Relaxed structures: Ta7NbC4

In Ta7NbC4, every Nb atom was replaced by V or Zr. Each began in the structure of Ta7NbC4, and the atoms and the lattice relaxed within its symmetry.

Ta7NbC4 (Pm), relaxed in HSEsol:
{"group": "Pm", "cell": {"a": 4.91, "b": 3.048, "c": 10.833, "beta": 90.03}, "sites": [["C", "1a", 0.5099, 0, 0.3764], ["C", "1a", 0.9902, 0, 0.8768], ["C", "1b", 0.0094, 0.5, 0.123], ["C", "1b", 0.4896, 0.5, 0.6237], ["Nb", "1a", 0.7483, 0, 0.5458], ["Ta", "1a", 0.2357, 0, 0.7045], ["Ta", "1a", 0.2642, 0, 0.2042], ["Ta", "1a", 0.7509, 0, 0.0454], ["Ta", "1b", 0.2485, 0.5, 0.9545], ["Ta", "1b", 0.2534, 0.5, 0.4545], ["Ta", "1b", 0.735, 0.5, 0.7958], ["Ta", "1b", 0.7649, 0.5, 0.2954]]}

Ta7NbC4 (Pm), relaxed in HSE06:
{"group": "Pm", "cell": {"a": 4.934, "b": 3.066, "c": 10.887, "beta": 90.03}, "sites": [["C", "1a", 0.5096, 0, 0.3765], ["C", "1a", 0.9905, 0, 0.8769], ["C", "1b", 0.0091, 0.5, 0.1229], ["C", "1b", 0.49, 0.5, 0.6236], ["Nb", "1a", 0.7481, 0, 0.5459], ["Ta", "1a", 0.2365, 0, 0.7045], ["Ta", "1a", 0.2635, 0, 0.2042], ["Ta", "1a", 0.751, 0, 0.0455], ["Ta", "1b", 0.2484, 0.5, 0.9545], ["Ta", "1b", 0.2535, 0.5, 0.4545], ["Ta", "1b", 0.7357, 0.5, 0.7957], ["Ta", "1b", 0.7641, 0.5, 0.2954]]}

Ta7VC4 (Pm), relaxed in PBEsol:
{"group": "Pm", "cell": {"a": 4.877, "b": 3.037, "c": 10.746, "beta": 90.25}, "sites": [["C", "1a", 0.4979, 0, 0.6198], ["C", "1a", 0.9901, 0, 0.1245], ["C", "1b", 0.0072, 0.5, 0.8747], ["C", "1b", 0.4908, 0.5, 0.3816], ["Ta", "1a", 0.2361, 0, 0.2993], ["Ta", "1a", 0.2607, 0, 0.7914], ["Ta", "1a", 0.7468, 0, 0.9536], ["Ta", "1a", 0.7561, 0, 0.4578], ["Ta", "1b", 0.2486, 0.5, 0.045], ["Ta", "1b", 0.7341, 0.5, 0.2064], ["Ta", "1b", 0.7629, 0.5, 0.7017], ["V", "1b", 0.2687, 0.5, 0.5443]]}

Ta7VC4 (Pm), relaxed in HSEsol:
{"group": "Pm", "cell": {"a": 4.864, "b": 3.023, "c": 10.726, "beta": 90.18}, "sites": [["C", "1a", 0.4968, 0, 0.6188], ["C", "1a", 0.9889, 0, 0.1242], ["C", "1b", 0.0082, 0.5, 0.875], ["C", "1b", 0.4887, 0.5, 0.3827], ["Ta", "1a", 0.2359, 0, 0.2995], ["Ta", "1a", 0.2618, 0, 0.7916], ["Ta", "1a", 0.7472, 0, 0.953], ["Ta", "1a", 0.7564, 0, 0.4574], ["Ta", "1b", 0.2478, 0.5, 0.0454], ["Ta", "1b", 0.7334, 0.5, 0.2063], ["Ta", "1b", 0.7647, 0.5, 0.7013], ["V", "1b", 0.2701, 0.5, 0.5447]]}

Ta7VC4 (Pm), relaxed in HSE06:
{"group": "Pm", "cell": {"a": 4.889, "b": 3.04, "c": 10.788, "beta": 90.17}, "sites": [["C", "1a", 0.4969, 0, 0.6189], ["C", "1a", 0.9891, 0, 0.1241], ["C", "1b", 0.0083, 0.5, 0.875], ["C", "1b", 0.4885, 0.5, 0.3827], ["Ta", "1a", 0.2362, 0, 0.2995], ["Ta", "1a", 0.2617, 0, 0.7917], ["Ta", "1a", 0.7475, 0, 0.9529], ["Ta", "1a", 0.7556, 0, 0.4573], ["Ta", "1b", 0.2477, 0.5, 0.0455], ["Ta", "1b", 0.7339, 0.5, 0.2063], ["Ta", "1b", 0.7646, 0.5, 0.7014], ["V", "1b", 0.27, 0.5, 0.5449]]}

ZrTa7C4 (Pm), relaxed in PBEsol:
{"group": "Pm", "cell": {"a": 4.97, "b": 3.095, "c": 10.863, "beta": 90.09}, "sites": [["C", "1a", 0.5087, 0, 0.6278], ["C", "1a", 0.9976, 0, 0.1227], ["C", "1b", 0.0081, 0.5, 0.8767], ["C", "1b", 0.4959, 0.5, 0.3719], ["Ta", "1a", 0.2465, 0, 0.2911], ["Ta", "1a", 0.2633, 0, 0.7978], ["Ta", "1a", 0.7359, 0, 0.456], ["Ta", "1a", 0.7545, 0, 0.9565], ["Ta", "1b", 0.2522, 0.5, 0.0441], ["Ta", "1b", 0.747, 0.5, 0.2043], ["Ta", "1b", 0.7534, 0.5, 0.7079], ["Zr", "1b", 0.2368, 0.5, 0.5431]]}

ZrTa7C4 (Pm), relaxed in HSEsol:
{"group": "Pm", "cell": {"a": 4.957, "b": 3.083, "c": 10.872, "beta": 90.07}, "sites": [["C", "1a", 0.5071, 0, 0.3721], ["C", "1a", 0.9895, 0, 0.8774], ["C", "1b", 0.0051, 0.5, 0.1225], ["C", "1b", 0.4876, 0.5, 0.6272], ["Ta", "1a", 0.2431, 0, 0.7078], ["Ta", "1a", 0.2569, 0, 0.2036], ["Ta", "1a", 0.7497, 0, 0.045], ["Ta", "1b", 0.2442, 0.5, 0.9555], ["Ta", "1b", 0.2653, 0.5, 0.4543], ["Ta", "1b", 0.7333, 0.5, 0.798], ["Ta", "1b", 0.7575, 0.5, 0.2918], ["Zr", "1a", 0.7608, 0, 0.5449]]}

ZrTa7C4 (Pm), relaxed in HSE06:
{"group": "Pm", "cell": {"a": 4.981, "b": 3.1, "c": 10.937, "beta": 90.09}, "sites": [["C", "1a", 0.5073, 0, 0.3721], ["C", "1a", 0.9894, 0, 0.8776], ["C", "1b", 0.0053, 0.5, 0.1224], ["C", "1b", 0.4871, 0.5, 0.6271], ["Ta", "1a", 0.2431, 0, 0.7078], ["Ta", "1a", 0.2572, 0, 0.2034], ["Ta", "1a", 0.75, 0, 0.0451], ["Ta", "1b", 0.244, 0.5, 0.9554], ["Ta", "1b", 0.2654, 0.5, 0.4541], ["Ta", "1b", 0.7334, 0.5, 0.798], ["Ta", "1b", 0.7578, 0.5, 0.2919], ["Zr", "1a", 0.7601, 0, 0.5451]]}
